Relaxed structures: Mn2PI

In Mn2PI, every Mn atom was replaced by Cr, Fe or Cd. Each began in the structure of Mn2PI, and the atoms and the lattice relaxed within its symmetry.

Mn2PI (P3m1), spin-polarized, not the ground state, unstable to distortion according to a learned potential, relaxed in rev-vdW-DF2 (VASP):
{"group": "P3m1", "cell": {"a": 4.015, "c": 7.392}, "sites": [["I", "1c", "2/3", "1/3", 0.8522], ["Mn", "1b", "1/3", "2/3", 0.0698], ["Mn", "1c", "2/3", "1/3", 0.4437], ["P", "1b", "1/3", "2/3", 0.3843]]}

Cd2PI (P3m1), relaxed in rev-vdW-DF2 (VASP):
{"group": "P3m1", "cell": {"a": 4.396, "c": 7.652}, "sites": [["Cd", "1b", "1/3", "2/3", 0.0744], ["Cd", "1c", "2/3", "1/3", 0.4181], ["I", "1c", "2/3", "1/3", 0.8611], ["P", "1b", "1/3", "2/3", 0.3965]]}

Fe2PI (P3m1), held on the lattice of Mn2PI, spin-polarized, relaxed in rev-vdW-DF2 (VASP):
{"group": "P3m1", "cell": {"a": 4.022, "c": 7.38}, "sites": [["Fe", "1b", "1/3", "2/3", 0.1175], ["Fe", "1c", "2/3", "1/3", 0.3014], ["I", "1c", "2/3", "1/3", 0.9191], ["P", "1b", "1/3", "2/3", 0.412]]}
